Relaxed structures: NaFe2BiO6

One point defect at a time was put into NaFe2BiO6: Na vacancy; Fe vacancy (site 1 of 2); Bi vacancy. The perfect cell has 40 atoms. Its lattice was held, and the atoms relaxed.

NaFe2BiO6 (R3), spin-polarized, relaxed in r2SCAN:
{"group": "R3", "cell": {"a": 5.375, "c": 13.056}, "sites": [["Bi", "3a", 0, 0, 0.4925], ["Fe", "3a", 0, 0, 0.2239], ["Fe", "3a", 0, 0, 0.7239], ["Na", "3a", 0, 0, 0.9791], ["O", "9b", 0.0085, 0.4461, 0.4668], ["O", "9b", 0.1166, 0.7648, 0.2974]]}

NaFe2BiO6 (R3), spin-polarized, relaxed in PBEsol:
{"group": "R3", "cell": {"a": 5.298, "c": 12.856}, "sites": [["Bi", "3a", 0, 0, 0.486], ["Fe", "3a", 0, 0, 0.2215], ["Fe", "3a", 0, 0, 0.7223], ["Na", "3a", 0, 0, 0.9758], ["O", "9b", 0.0001, 0.443, 0.4695], ["O", "9b", 0.1165, 0.7751, 0.2992]]}

A neutral Na vacancy in NaFe2BiO6 (R3), 40-atom cell, spin-polarized, relaxed in r2SCAN:
{"group": "R3", "cell": {"a": 10.751, "c": 13.056}, "sites": [["Bi", "3a", 0, 0, 0.4921], ["Bi", "9b", 0.0016, 0.5013, 0.4936], ["Fe", "3a", 0, 0, 0.2207], ["Fe", "3a", 0, 0, 0.7259], ["Fe", "9b", 0.0018, 0.5014, 0.7252], ["Fe", "9b", 0.1672, 0.3357, 0.5571], ["Na", "9b", 0.0001, 0.4989, 0.9786], ["O", "9b", 0.0058, 0.2304, 0.9639], ["O", "9b", 0.0078, 0.7254, 0.9626], ["O", "9b", 0.0546, 0.1604, 0.6295], ["O", "9b", 0.0566, 0.8849, 0.1371], ["O", "9b", 0.058, 0.388, 0.1348], ["O", "9b", 0.1113, 0.667, 0.1336], ["O", "9b", 0.1679, 0.1095, 0.7988], ["O", "9b", 0.173, 0.0591, 0.296]]}

A neutral Na vacancy in NaFe2BiO6 (R3), 40-atom cell, spin-polarized, relaxed in PBEsol:
{"group": "R3", "cell": {"a": 10.597, "c": 12.856}, "sites": [["Bi", "3a", 0, 0, 0.4856], ["Bi", "9b", 0.0013, 0.5013, 0.4865], ["Fe", "3a", 0, 0, 0.2198], ["Fe", "3a", 0, 0, 0.7237], ["Fe", "9b", 0.0026, 0.5012, 0.7222], ["Fe", "9b", 0.1672, 0.3356, 0.5558], ["Na", "9b", 0.1662, 0.3335, 0.309], ["O", "9b", 0.0006, 0.7797, 0.4688], ["O", "9b", 0.0032, 0.2266, 0.9666], ["O", "9b", 0.0044, 0.7239, 0.9652], ["O", "9b", 0.0538, 0.885, 0.1384], ["O", "9b", 0.0541, 0.3863, 0.1367], ["O", "9b", 0.0549, 0.1628, 0.6322], ["O", "9b", 0.1691, 0.1126, 0.8005], ["O", "9b", 0.1709, 0.0576, 0.2988]]}

A neutral Fe vacancy (site 1 of 2) in NaFe2BiO6 (R3), 40-atom cell, spin-polarized, relaxed in r2SCAN:
{"group": "R3", "cell": {"a": 10.751, "c": 13.056}, "sites": [["Bi", "3a", 0, 0, 0.5396], ["Bi", "9b", 0.009, 0.5053, 0.448], ["Fe", "3a", 0, 0, 0.2154], ["Fe", "9b", 0.001, 0.4999, 0.2158], ["Fe", "9b", 0.1671, 0.3377, 0.0489], ["Na", "3a", 0, 0, 0.9471], ["Na", "9b", 0.0171, 0.5077, 0.9691], ["O", "9b", 0.0004, 0.2157, 0.9742], ["O", "9b", 0.004, 0.2845, 0.4664], ["O", "9b", 0.0504, 0.1844, 0.6378], ["O", "9b", 0.054, 0.8821, 0.1388], ["O", "9b", 0.0541, 0.678, 0.6492], ["O", "9b", 0.1287, 0.6686, 0.1465], ["O", "9b", 0.176, 0.068, 0.3017], ["O", "9b", 0.1855, 0.1271, 0.8109]]}

A neutral Fe vacancy (site 1 of 2) in NaFe2BiO6 (R3), 40-atom cell, spin-polarized, relaxed in PBEsol:
{"group": "R3", "cell": {"a": 10.597, "c": 12.856}, "sites": [["Bi", "3a", 0, 0, 0.5337], ["Bi", "9b", 0.0155, 0.5063, 0.4582], ["Fe", "3a", 0, 0, 0.2205], ["Fe", "9b", 0.1666, 0.831, 0.0509], ["Fe", "9b", 0.1669, 0.833, 0.5521], ["Na", "3a", 0, 0, 0.9629], ["Na", "9b", 0.018, 0.5082, 0.9712], ["O", "9b", 0.0016, 0.283, 0.4628], ["O", "9b", 0.0136, 0.2231, 0.9635], ["O", "9b", 0.0494, 0.1861, 0.6389], ["O", "9b", 0.0521, 0.8831, 0.1358], ["O", "9b", 0.0552, 0.6793, 0.6484], ["O", "9b", 0.125, 0.6696, 0.1448], ["O", "9b", 0.1713, 0.068, 0.2985], ["O", "9b", 0.1807, 0.1221, 0.8105]]}

A neutral Bi vacancy in NaFe2BiO6 (R3), 40-atom cell, spin-polarized, relaxed in r2SCAN:
{"group": "R3", "cell": {"a": 10.751, "c": 13.056}, "sites": [["Bi", "9b", 0.0062, 0.5072, 0.4917], ["Fe", "3a", 0, 0, 0.2259], ["Fe", "3a", 0, 0, 0.7207], ["Fe", "9b", 0.0098, 0.5013, 0.2242], ["Fe", "9b", 0.168, 0.8272, 0.0618], ["Na", "3a", 0, 0, 0.9805], ["Na", "9b", 0.1663, 0.3343, 0.3117], ["O", "9b", 0.0053, 0.7265, 0.9603], ["O", "9b", 0.0069, 0.2279, 0.9614], ["O", "9b", 0.0543, 0.387, 0.1348], ["O", "9b", 0.0559, 0.8872, 0.1338], ["O", "9b", 0.0634, 0.1736, 0.6388], ["O", "9b", 0.1036, 0.6673, 0.1322], ["O", "9b", 0.1664, 0.1077, 0.7998], ["O", "9b", 0.1732, 0.0603, 0.2941]]}

A neutral Bi vacancy in NaFe2BiO6 (R3), 40-atom cell, spin-polarized, relaxed in PBEsol:
{"group": "R3", "cell": {"a": 10.597, "c": 12.856}, "sites": [["Bi", "9b", 0.0085, 0.5056, 0.4864], ["Fe", "3a", 0, 0, 0.2248], ["Fe", "3a", 0, 0, 0.7146], ["Fe", "9b", 0.0102, 0.5046, 0.2208], ["Fe", "9b", 0.1683, 0.827, 0.0585], ["Na", "3a", 0, 0, 0.9767], ["Na", "9b", 0.1664, 0.3359, 0.3081], ["O", "9b", 0.0024, 0.7773, 0.4672], ["O", "9b", 0.0057, 0.2269, 0.9646], ["O", "9b", 0.0069, 0.7232, 0.962], ["O", "9b", 0.049, 0.881, 0.1344], ["O", "9b", 0.0554, 0.3858, 0.1376], ["O", "9b", 0.0624, 0.1727, 0.6434], ["O", "9b", 0.168, 0.1102, 0.803], ["O", "9b", 0.1709, 0.0554, 0.2953]]}
